Monoclinic Cu2ZnGeTe3S from first principles

Cu2ZnGeTe3S was derived from Cu2ZnGeTe4 (I-42m) by replacing 25% of the Te by S in an ordered pattern.

r2SCAN: meta-GGA DFT, gave the structure
HSE06: hybrid DFT, relaxed for itself
PBEsol: plane-wave DFT, relaxed for itself
SevenNet-0: machine-learned potential, relaxed for itself

Computing times, on virtual CPUs of a shared Intel Xeon server
Method | k-points | One run
r2SCAN | 9×9×9 | 3.3 min on 6 CPUs
PBEsol | 9×9×9 | 6.8 min on 2 CPUs
r2SCAN+SOC | 9×9×9 | 6.3 min on 8 CPUs
HISS | 9×9×9 | 4.2 min on 16 CPUs
HSE06 | 9×9×9 | 3.6 min on 16 CPUs
SevenNet-0 | n/a | under 1 s on 1 CPU
One run is the wall time to compute the 8-atom cell from scratch, at fixed geometry with those k-points, plus any analysis of its bands, orbitals and charges, which differs between methods.

Spin-orbit coupling is left out of the properties listed below, though the crystal holds Te. The formation energy's elemental references include the S8 molecule.

The crystal is monoclinic (Cm). Its primitive cell in extended XYZ format, in Å:
8
Lattice="-2.89 2.89 5.7901 2.9282 -2.9282 5.829 2.9165 2.9547 -5.8095" pbc="T T T"
Cu 2.763 -0.138 3.033
Cu 0.165 3.082 3.013
Zn 2.828 -2.828 5.712
Ge 0.129 -0.129 5.738
S 1.447 -1.447 4.34
Te 1.468 1.467 1.516
Te -1.393 1.393 4.198
Te 1.488 1.448 7.326

Zn has 1 S at 2.39 and 3 Te at 2.64 to 2.70 Å; Cu has 1 S at 2.27 and 3 Te at 2.56 to 2.58 Å; Ge has 1 S at 2.33 and 3 Te at 2.62 to 2.65 Å.

Property | Method and value
Band gap (eV) | r2SCAN gives 0.00, HSE06 gives 0.59, PBEsol gives 0.00
Formation energy (eV/atom) | r2SCAN gives −0.288, HSE06 gives −0.348, PBEsol gives −0.203, SevenNet-0 gives −0.256
Volume per atom (Å³) | r2SCAN gives 24.81, HSE06 gives 25.11, PBEsol gives 24.25, SevenNet-0 gives 25.57
Bulk modulus (GPa) | SevenNet-0 gives 52

It has no band gap in r2SCAN.

At 0 K, r2SCAN finds no imaginary vibration at the zone centre. Its r2SCAN energy of mixing from Cu2ZnGeTe4 and Cu2ZnGeS4 in the I-42m structure is +28 meV/atom.